Relaxed structures: Hf2Zr6ON

The N and O atoms of Hf2Zr6ON were arranged in different patterns on the sites that they share. All patterns used one cell of 20 atoms with 4 of these sites, and the atoms and the lattice relaxed.

Hf2Zr6ON (I4/mmm), relaxed in r2SCAN (VASP):
{"group": "I4/mmm", "cell": {"a": 6.417, "c": 9.101}, "sites": [["Hf", "4d", 0, 0.5, 0.25], ["N", "2b", 0, 0, 0.5], ["O", "2a", 0, 0, 0], ["Zr", "4e", 0, 0, 0.2515], ["Zr", "8h", 0.2485, 0.2485, 0.5]]}

Hf2Zr6ON (I4/mmm), relaxed in PBEsol (VASP):
{"group": "I4/mmm", "cell": {"a": 6.351, "c": 8.994}, "sites": [["Hf", "4d", 0, 0.5, 0.25], ["N", "2b", 0, 0, 0.5], ["O", "2a", 0, 0, 0], ["Zr", "4e", 0, 0, 0.2514], ["Zr", "8h", 0.2486, 0.2486, 0.5]]}

Hf2Zr6ON (P4/mmm), P4/mmm order with 67% unlike pairs, relaxed in r2SCAN (VASP):
{"group": "P4/mmm", "cell": {"a": 6.415, "c": 4.555}, "sites": [["Hf", "2f", 0, 0.5, 0], ["N", "1d", 0.5, 0.5, 0.5], ["O", "1b", 0, 0, 0.5], ["Zr", "1a", 0, 0, 0], ["Zr", "1c", 0.5, 0.5, 0], ["Zr", "4k", 0.2524, 0.2524, 0.5]]}

Hf2Zr6ON (P4/mmm), P4/mmm order with 67% unlike pairs, relaxed in PBEsol (VASP):
{"group": "P4/mmm", "cell": {"a": 6.35, "c": 4.5}, "sites": [["Hf", "2f", 0, 0.5, 0], ["N", "1d", 0.5, 0.5, 0.5], ["O", "1b", 0, 0, 0.5], ["Zr", "1a", 0, 0, 0], ["Zr", "1c", 0.5, 0.5, 0], ["Zr", "4k", 0.2522, 0.2522, 0.5]]}

Hf2Zr6ON (P4/mmm), P4/mmm order with 33% unlike pairs, relaxed in r2SCAN (VASP):
{"group": "P4/mmm", "cell": {"a": 4.54, "c": 9.095}, "sites": [["Hf", "2g", 0, 0, 0.2545], ["N", "1c", 0.5, 0.5, 0], ["O", "1d", 0.5, 0.5, 0.5], ["Zr", "2e", 0, 0.5, 0.5], ["Zr", "2f", 0, 0.5, 0], ["Zr", "2h", 0.5, 0.5, 0.2472]]}

Hf2Zr6ON (P4/mmm), P4/mmm order with 33% unlike pairs, relaxed in PBEsol (VASP):
{"group": "P4/mmm", "cell": {"a": 4.493, "c": 8.99}, "sites": [["Hf", "2g", 0, 0, 0.2543], ["N", "1c", 0.5, 0.5, 0], ["O", "1d", 0.5, 0.5, 0.5], ["Zr", "2e", 0, 0.5, 0.5], ["Zr", "2f", 0, 0.5, 0], ["Zr", "2h", 0.5, 0.5, 0.2471]]}
